Relaxed structures: GaSe

Sheets with different numbers of (0001) layers were taken from layered GaSe, stacked as in the bulk. Each sheet stands free in vacuum, and its atoms and in-plane lattice relaxed.

GaSe (P63mc), relaxed in rev-vdW-DF2 (Quantum ESPRESSO):
{"group": "P6_3mc", "cell": {"a": 3.786, "c": 32.002}, "sites": [["Ga", "2a", 0, 0, 0.0394], ["Ga", "2a", 0, 0, 0.463], ["Ga", "2b", "1/3", "2/3", 0.2125], ["Ga", "2b", "1/3", "2/3", 0.2889], ["Se", "2a", 0, 0, 0.1757], ["Se", "2a", 0, 0, 0.3257], ["Se", "2b", "1/3", "2/3", 0.4261], ["Se", "2b", "1/3", "2/3", 0.5763]]}

GaSe (P63mc), relaxed in LDA (CP2K):
{"group": "P6_3mc", "cell": {"a": 3.727, "c": 31.585}, "sites": [["Ga", "2a", 0, 0, 0.0392], ["Ga", "2a", 0, 0, 0.463], ["Ga", "2b", "1/3", "2/3", 0.2126], ["Ga", "2b", "1/3", "2/3", 0.2889], ["Se", "2a", 0, 0, 0.1758], ["Se", "2a", 0, 0, 0.3258], ["Se", "2b", "1/3", "2/3", 0.4261], ["Se", "2b", "1/3", "2/3", 0.5761]]}

A sheet of GaSe (P63mc), 1 layer, relaxed in LDA (CP2K):
4
Lattice="3.717 0 0 -1.8585 3.219 0 0 0 17.8102" pbc="T T F"
Se 0 0 6.534
Ga 0 2.146 7.702
Ga 0 2.146 10.109
Se 0 0 11.277

A sheet of GaSe (P63mc), 2 layers, relaxed in LDA (CP2K):
8
Lattice="3.7229 0 0 -1.8615 3.2241 0 0 0 25.8127" pbc="T T F"
Se 0 0 6.599
Ga 0 2.149 7.764
Ga 0 2.149 10.172
Se 0 0 11.338
Se 1.861 1.075 14.474
Ga 0 0 15.641
Ga 0 0 18.048
Se 1.861 1.075 19.214

A sheet of GaSe (P63mc), 3 layers, relaxed in rev-vdW-DF2 (Quantum ESPRESSO):
12
Lattice="3.7843 0 0 -1.8921 3.2773 0 0 0 33.8527" pbc="T T F"
Se 0 0 6.43
Ga 0 2.185 7.611
Ga 0 2.185 10.059
Se 0 0 11.242
Se 1.892 1.092 14.512
Ga 0 0 15.695
Ga 0 0 18.143
Se 1.892 1.092 19.325
Se 0 0 22.6
Ga 1.892 1.092 23.783
Ga 1.892 1.092 26.23
Se 0 0 27.411

A sheet of GaSe (P63mc), 3 layers, relaxed in LDA (CP2K):
12
Lattice="3.7238 0 0 -1.8619 3.2249 0 0 0 33.8527" pbc="T T F"
Se 0 0 6.658
Ga 0 2.15 7.822
Ga 0 2.15 10.23
Se 0 0 11.396
Se 1.862 1.075 14.533
Ga 0 0 15.699
Ga 0 0 18.108
Se 1.862 1.075 19.274
Se 0 0 22.46
Ga 1.862 1.075 23.627
Ga 1.862 1.075 26.035
Se 0 0 27.2
